Orthorhombic PrCo6Ge6 from first principles

The starting structure is that of YFe6Ge6 (Cmcm), with Y replaced by Pr, and Fe replaced by Co.

Method
VASP relaxed the atoms and the lattice in PBE, with PBE PAW potentials (Co, Ge_d, Pr_3), a 520 eV cutoff, Gaussian smearing of 0.1 eV and 4×4×5 k-points along the computed cell's own vectors. The spins are collinear and spin–orbit coupling is left out, so no moment has an orbital part. An atom's moment is the part within a sphere round it, so the atoms' moments needn't add up to the cell's.

Computing times, on virtual CPUs of a shared server
Method | k-points | Work | Runs | Total CPU time
PBE (VASP) | 4×4×5 | 1 cell of 26 atoms, relaxed | 4 | 13 h
A total includes any relaxation, mostly from another method's geometry, and further runs for band edges, spin states, other properties or references, whose cells and meshes can differ.

The 4f electrons of Pr are frozen in the core, as in Pr³⁺, so no computed moment includes theirs. By Hund's rules the free ion has 3.2 μB, from spin and orbit together, and a crystal's field can lower that. The PBE formation energy is against the pure elements, each relaxed by the same method, and has no fitted corrections. In a test on known compounds, such values lay typically 0.05 eV per atom from measured enthalpies, and over 0.18 in one case of ten. It doesn't show whether the crystal is stable against other compounds.

Structure
The crystal is orthorhombic, Cmcm (No. 63), with a = 7.940 Å, b = 17.797 Å, c = 5.139 Å. These and the sites are of the conventional cell, and the computed one has 26 atoms.

Element | Site | Position | Spin moment in PBE, without the 4f electrons of Pr (μB)
Co | 8d | 1/4, 1/4, 0 | 0.00
Co | 8e | 0.2535, 0, 0 | 0.00
Co | 8g | 0.2533, 0.1249, 1/4 | 0.00
Ge | 4c | 0, 0.0416, 1/4 | 0.00
Ge | 4c | 0, 0.5406, 1/4 | 0.00
Ge | 4c | 0, 0.2136, 1/4 | 0.00
Ge | 4c | 0, 0.7033, 1/4 | 0.00
Ge | 8g | 0.1525, 0.3764, 1/4 | 0.00
Pr | 4c | 0, 0.1277, 3/4 | 0.00

Results
Net spin moment of the 26-atom cell, without the 4f electrons of Pr: PBE gives 0.00 μB
Formation energy: PBE gives −0.283 eV/atom
Volume: PBE gives 13.97 Å³ per atom

In PBE the state given has no atom with a moment of 0.1 μB or more, and no gap or one of under 0.1 eV. Its spins started with sizes of 2.5 μB on Co. The crystal was first relaxed from a start with parallel spins, and two other patterns of signs were then tried at that geometry. Both ended with much the same moments as the first. An order that wasn't tried may lie lower. The relaxation kept the symmetry of the atoms and their starting spins. Any distortions of under 0.02 Å were then averaged out.